Relaxed structures from a DFT study of Zn on Ga's site in GaSb (F-43m)

They can include metastable forms and reference structures, such as a clean host or a free molecule. Learned potentials proposed many of the starting structures, and made any amorphous part.

A periodic cell (Ga26Sb27Zn, charge -1), relaxed in r2SCAN+rVV10 with forces of up to 0.11 eV/Å left:
54
Lattice="9.157 0 -9.157 0 9.157 -9.157 9.157 9.157 0" pbc="T T T"
Ga 12.19 12.194 -18.287
Ga 15.277 15.276 -18.278
Sb 10.64 10.65 -16.832
Sb 13.731 13.729 -16.795
Sb 16.812 16.822 -16.808
Ga 12.188 9.195 -15.282
Ga 9.179 12.191 -15.281
Ga 15.255 12.212 -15.253
Ga 12.209 15.252 -15.262
Ga 18.281 15.277 -15.272
Ga 15.268 18.288 -15.27
Sb 10.683 7.634 -13.75
Sb 7.625 10.687 -13.745
Sb 13.736 10.668 -13.734
Sb 10.675 13.726 -13.743
Sb 16.796 13.731 -13.73
Sb 13.735 16.784 -13.736
Ga 12.207 6.118 -12.204
Ga 9.157 9.16 -12.219
Ga 15.282 9.19 -12.188
Ga 6.111 12.216 -12.202
Ga 12.217 12.211 -12.217
Ga 18.288 12.191 -12.192
Ga 9.198 15.273 -12.194
Ga 15.261 15.254 -12.209
Ga 12.203 18.288 -12.2
Sb 10.686 4.57 -10.687
Sb 7.631 7.633 -10.682
Sb 13.753 7.632 -10.679
Sb 4.569 10.689 -10.685
Sb 10.685 10.685 -10.683
Sb 13.738 13.731 -10.675
Sb 7.635 13.755 -10.679
Sb 10.664 16.821 -10.658
Sb 16.827 10.652 -10.641
Ga 9.155 6.094 -9.158
Ga 6.095 9.16 -9.156
Ga 12.218 9.158 -9.156
Ga 9.158 12.219 -9.154
Ga 15.275 12.193 -9.184
Ga 12.199 15.278 -9.186
Zn 9.156 18.297 -9.158
Sb 7.625 4.569 -7.628
Sb 4.565 7.634 -7.629
Sb 10.682 7.63 -7.631
Sb 7.631 10.684 -7.627
Sb 13.744 10.688 -7.626
Sb 10.683 13.755 -7.63
Ga 3.047 3.059 -6.107
Ga 6.11 6.118 -6.105
Ga 9.158 9.156 -6.093
Sb 4.579 4.587 -4.577
Sb 7.635 7.631 -4.558
Sb 10.688 10.686 -4.567

A periodic cell (Ga63Sb64Zn, charge -1), relaxed in r2SCAN+rVV10:
128
Lattice="-12.2093 0 12.2093 0 12.2093 12.2093 -12.2093 12.2093 0" pbc="T T T"
Zn -12.209 12.207 0
Sb -4.577 4.576 4.577
Sb -7.632 7.631 4.577
Sb -10.684 10.683 4.564
Sb -13.737 13.736 4.565
Ga -6.104 6.105 6.105
Ga -15.263 9.156 6.107
Ga -9.164 9.163 6.1
Ga -12.21 12.21 6.093
Ga -15.257 15.256 6.103
Ga -9.158 15.261 6.107
Sb -7.631 4.577 7.632
Sb -10.685 7.629 7.629
Sb -4.576 7.632 7.633
Sb -13.731 10.687 7.63
Sb -7.629 10.683 7.629
Sb -16.789 13.732 7.629
Sb -10.687 13.731 7.632
Sb -13.734 16.79 7.629
Ga -15.262 6.106 9.157
Ga -9.161 6.103 9.162
Ga -18.312 9.156 9.157
Ga -12.211 9.156 9.157
Ga -6.1 9.164 9.164
Ga -15.262 12.208 9.157
Ga -9.156 12.21 9.157
Ga -18.316 15.256 9.162
Ga -12.209 15.262 9.157
Ga -6.107 15.261 9.158
Ga -15.254 18.319 9.165
Ga -9.156 18.31 9.157
Sb -10.681 4.567 10.68
Sb -13.731 7.629 10.687
Sb -7.628 7.629 10.686
Sb -16.788 10.687 10.687
Sb -10.684 10.682 10.684
Sb -4.563 10.683 10.685
Sb -19.852 13.737 10.682
Sb -13.735 13.734 10.683
Sb -7.631 13.731 10.688
Sb -16.789 16.79 10.685
Sb -10.687 16.786 10.688
Sb -13.734 19.856 10.684
Ga -12.209 6.092 12.21
Ga -15.262 9.156 12.208
Ga -9.156 9.156 12.211
Ga -18.326 12.209 12.21
Ga -12.21 12.209 12.209
Ga -6.092 12.21 12.21
Ga -21.379 15.249 12.239
Ga -15.262 15.262 12.21
Ga -9.156 15.262 12.21
Ga -18.314 18.314 12.22
Ga -12.209 18.326 12.21
Ga -15.249 21.379 12.243
Sb -13.737 4.565 13.737
Sb -16.79 7.629 13.733
Sb -10.687 7.63 13.732
Sb -19.854 10.682 13.736
Sb -13.734 10.683 13.735
Sb -7.63 10.687 13.731
Sb -22.914 13.711 13.712
Sb -16.787 13.731 13.731
Sb -10.683 13.733 13.735
Sb -4.566 13.736 13.738
Sb -19.839 16.787 13.738
Sb -13.73 16.787 13.731
Sb -7.629 16.79 13.734
Sb -16.788 19.839 13.74
Sb -10.683 19.856 13.735
Sb -13.711 22.916 13.713
Ga -24.389 15.248 15.249
Ga -15.25 24.389 15.25
Ga -15.257 6.103 15.257
Ga -9.157 6.105 15.262
Ga -18.318 9.163 15.256
Ga -12.208 9.156 15.263
Ga -6.107 9.156 15.263
Ga -21.378 12.241 15.251
Ga -15.262 12.209 15.263
Ga -9.156 12.208 15.263
Ga -18.312 15.261 15.262
Ga -12.209 15.262 15.263
Ga -6.103 15.257 15.257
Ga -15.262 18.31 15.262
Ga -9.164 18.319 15.255
Ga -12.242 21.378 15.251
Sb -13.733 7.629 16.79
Sb -16.789 10.684 16.79
Sb -10.687 10.687 16.788
Sb -19.838 13.739 16.789
Sb -13.73 13.731 16.787
Sb -7.628 13.732 16.79
Sb -22.89 16.787 16.788
Sb -16.787 16.786 16.788
Sb -10.684 16.79 16.789
Sb -19.84 19.839 16.788
Sb -13.74 19.838 16.789
Sb -16.788 22.889 16.788
Ga -15.254 9.164 18.32
Ga -9.156 9.156 18.312
Ga -18.314 12.218 18.315
Ga -12.209 12.21 18.327
Ga -15.261 15.261 18.312
Ga -9.161 15.257 18.316
Ga -24.409 18.314 18.315
Ga -18.314 18.313 18.314
Ga -12.219 18.314 18.314
Ga -18.314 24.408 18.314
Sb -16.789 13.739 19.839
Sb -19.84 16.786 19.84
Sb -13.738 16.787 19.84
Sb -22.887 19.839 19.84
Sb -16.788 19.839 19.84
Sb -19.84 22.889 19.84
Sb -13.734 10.683 19.856
Sb -10.68 13.736 19.852
Ga -15.25 12.241 21.379
Ga -12.238 15.249 21.379
Ga -24.385 21.379 21.38
Ga -21.377 24.39 21.378
Sb -13.712 13.711 22.915
Sb -16.788 16.787 22.89
Sb -19.839 19.839 22.888
Sb -22.914 22.917 22.917
Ga -15.249 15.248 24.389
Ga -18.314 18.314 24.409
Ga -21.377 21.379 24.387

A periodic cell (Ga26Sb27Zn, charge -1), relaxed in HSE06:
54
Lattice="9.157 0 -9.157 0 9.157 -9.157 9.157 9.157 0" pbc="T T T"
Ga 12.194 12.194 -18.289
Ga 15.272 15.271 -18.281
Sb 10.65 10.662 -16.821
Sb 13.731 13.73 -16.794
Sb 16.796 16.809 -16.794
Ga 12.192 9.191 -15.279
Ga 9.18 12.193 -15.277
Ga 15.256 12.209 -15.254
Ga 12.21 15.251 -15.261
Ga 18.283 15.271 -15.268
Ga 15.265 18.29 -15.265
Sb 10.682 7.636 -13.747
Sb 7.626 10.69 -13.743
Sb 13.736 10.672 -13.735
Sb 10.676 13.729 -13.741
Sb 16.793 13.731 -13.73
Sb 13.734 16.784 -13.735
Ga 12.208 6.117 -12.205
Ga 9.156 9.158 -12.217
Ga 15.28 9.188 -12.19
Ga 6.111 12.215 -12.203
Ga 12.216 12.209 -12.216
Ga 18.291 12.195 -12.194
Ga 9.193 15.27 -12.198
Ga 15.262 15.253 -12.209
Ga 12.207 18.291 -12.203
Sb 10.686 4.574 -10.687
Sb 7.63 7.633 -10.683
Sb 13.748 7.635 -10.679
Sb 4.572 10.69 -10.686
Sb 10.684 10.686 -10.684
Sb 16.817 10.667 -10.652
Sb 13.739 13.732 -10.678
Sb 7.635 13.752 -10.68
Sb 10.679 16.808 -10.673
Ga 9.156 6.094 -9.157
Ga 6.098 9.159 -9.156
Ga 12.216 9.157 -9.155
Ga 9.159 12.216 -9.154
Ga 15.274 12.196 -9.179
Ga 12.203 15.271 -9.184
Zn 9.155 18.291 -9.159
Sb 7.626 4.575 -7.627
Sb 4.567 7.636 -7.63
Sb 10.682 7.631 -7.631
Sb 7.631 10.686 -7.628
Sb 13.741 10.689 -7.626
Sb 10.682 13.753 -7.63
Ga 3.049 3.058 -6.106
Ga 6.109 6.117 -6.104
Ga 9.159 9.157 -6.095
Sb 4.579 4.588 -4.577
Sb 7.635 7.634 -4.563
Sb 10.687 10.689 -4.569

A periodic cell (Ga26Sb27Zn, net moment 1 μB), relaxed in HSE06:
54
Lattice="9.157 0 -9.157 0 9.157 -9.157 9.157 9.157 0" pbc="T T T"
Ga 12.197 12.207 -18.284
Ga 15.272 15.279 -18.28
Sb 10.656 10.656 -16.813
Sb 13.733 13.729 -16.784
Sb 16.8 16.797 -16.788
Ga 9.136 6.122 -15.259
Ga 6.114 9.157 -15.263
Ga 12.198 9.198 -15.271
Ga 9.184 12.206 -15.273
Ga 15.259 12.218 -15.251
Sb 10.688 7.633 -13.74
Sb 7.633 10.689 -13.736
Sb 13.739 10.673 -13.731
Sb 10.685 13.728 -13.738
Sb 16.792 13.73 -13.726
Sb 13.738 16.784 -13.732
Ga 9.138 3.053 -12.189
Ga 6.109 6.111 -12.204
Ga 12.214 6.127 -12.199
Ga 3.051 9.157 -12.197
Ga 9.161 9.166 -12.211
Ga 15.283 9.201 -12.187
Ga 12.219 12.217 -12.211
Ga 9.193 15.278 -12.198
Sb 10.691 4.574 -10.681
Sb 7.635 7.633 -10.677
Sb 13.753 7.635 -10.676
Sb 4.578 10.689 -10.678
Sb 10.687 10.684 -10.68
Sb 13.743 13.73 -10.678
Sb 7.639 13.75 -10.675
Sb 10.683 16.797 -10.668
Sb 16.821 10.662 -10.647
Ga 6.122 3.053 -9.174
Ga 3.054 6.121 -9.174
Ga 9.16 6.104 -9.153
Ga 6.102 9.166 -9.15
Ga 12.219 9.166 -9.152
Ga 9.162 12.223 -9.15
Zn 9.159 18.304 -9.154
Sb 7.63 4.574 -7.622
Sb 4.573 7.633 -7.623
Sb 10.684 7.632 -7.629
Sb 7.634 10.684 -7.624
Sb 13.743 10.689 -7.625
Sb 10.686 13.748 -7.626
Ga 3.054 3.069 -6.1
Ga 6.114 6.126 -6.097
Ga 12.212 6.11 -6.102
Ga 9.161 9.165 -6.092
Sb 4.583 4.587 -4.571
Sb 7.638 7.635 -4.558
Sb 10.687 10.689 -4.567
Ga 6.114 3.071 -3.041

A periodic cell (Ga26Sb27Zn, charge -1), relaxed in DD-RSH-CAM:
54
Lattice="9.157 0 -9.157 0 9.157 -9.157 9.157 9.157 0" pbc="T T T"
Ga 12.195 12.196 -18.29
Ga 15.271 15.269 -18.28
Sb 10.653 10.665 -16.818
Sb 13.731 13.729 -16.794
Sb 16.79 16.805 -16.788
Ga 12.192 9.192 -15.278
Ga 9.179 12.194 -15.276
Ga 15.256 12.209 -15.254
Ga 12.209 15.251 -15.261
Ga 18.283 15.27 -15.266
Ga 15.263 18.291 -15.263
Sb 10.682 7.636 -13.748
Sb 7.625 10.69 -13.743
Sb 13.736 10.672 -13.735
Sb 10.677 13.728 -13.742
Sb 16.792 13.731 -13.73
Sb 13.734 16.782 -13.735
Ga 12.208 6.117 -12.205
Ga 9.156 9.158 -12.217
Ga 15.279 9.189 -12.191
Ga 6.111 12.216 -12.202
Ga 12.216 12.209 -12.216
Ga 18.291 12.196 -12.195
Ga 9.193 15.268 -12.199
Ga 15.262 15.253 -12.208
Ga 12.209 18.292 -12.205
Sb 10.687 4.574 -10.688
Sb 7.631 7.633 -10.682
Sb 13.749 7.635 -10.68
Sb 4.572 10.691 -10.686
Sb 10.683 10.686 -10.684
Sb 16.813 10.671 -10.655
Sb 13.739 13.732 -10.679
Sb 7.634 13.753 -10.68
Sb 10.685 16.804 -10.679
Ga 9.156 6.093 -9.157
Ga 6.097 9.159 -9.156
Ga 12.217 9.157 -9.155
Ga 9.159 12.216 -9.154
Ga 15.272 12.197 -9.179
Ga 12.205 15.27 -9.184
Zn 9.155 18.288 -9.159
Sb 7.625 4.574 -7.626
Sb 4.567 7.635 -7.629
Sb 10.681 7.631 -7.631
Sb 7.631 10.685 -7.628
Sb 13.741 10.69 -7.625
Sb 10.682 13.754 -7.63
Ga 3.049 3.058 -6.106
Ga 6.109 6.117 -6.104
Ga 9.159 9.157 -6.094
Sb 4.579 4.588 -4.577
Sb 7.635 7.633 -4.562
Sb 10.688 10.69 -4.57

A periodic cell (Ga26Sb27Zn, net moment 1 μB), relaxed in DD-RSH-CAM:
54
Lattice="9.157 0 -9.157 0 9.157 -9.157 9.157 9.157 0" pbc="T T T"
Ga 12.198 12.208 -18.284
Ga 15.271 15.277 -18.279
Sb 10.659 10.66 -16.811
Sb 13.733 13.729 -16.784
Sb 16.794 16.793 -16.781
Ga 9.136 6.12 -15.257
Ga 6.112 9.158 -15.26
Ga 12.199 9.199 -15.271
Ga 9.184 12.207 -15.272
Ga 15.259 12.217 -15.251
Sb 10.689 7.633 -13.741
Sb 7.632 10.69 -13.735
Sb 13.739 10.672 -13.731
Sb 10.685 13.727 -13.738
Sb 16.792 13.73 -13.725
Sb 13.738 16.783 -13.732
Ga 9.138 3.054 -12.19
Ga 6.109 6.112 -12.204
Ga 12.214 6.127 -12.199
Ga 3.054 9.158 -12.199
Ga 9.161 9.165 -12.212
Ga 15.283 9.202 -12.187
Ga 12.218 12.216 -12.211
Ga 9.194 15.277 -12.199
Sb 10.692 4.574 -10.682
Sb 7.635 7.633 -10.677
Sb 13.754 7.635 -10.677
Sb 4.578 10.691 -10.678
Sb 10.686 10.684 -10.679
Sb 13.743 13.73 -10.679
Sb 7.638 13.751 -10.675
Sb 10.691 16.793 -10.674
Sb 16.818 10.667 -10.65
Ga 6.12 3.054 -9.174
Ga 3.056 6.119 -9.174
Ga 9.159 6.103 -9.153
Ga 6.101 9.166 -9.15
Ga 12.22 9.165 -9.153
Ga 9.162 12.223 -9.15
Zn 9.159 18.299 -9.154
Sb 7.629 4.574 -7.621
Sb 4.573 7.633 -7.622
Sb 10.683 7.633 -7.629
Sb 7.634 10.684 -7.624
Sb 13.743 10.69 -7.625
Sb 10.686 13.748 -7.625
Ga 3.054 3.069 -6.099
Ga 6.114 6.127 -6.096
Ga 12.211 6.11 -6.102
Ga 9.161 9.165 -6.091
Sb 4.583 4.587 -4.572
Sb 7.637 7.634 -4.557
Sb 10.687 10.69 -4.567
Ga 6.114 3.071 -3.041
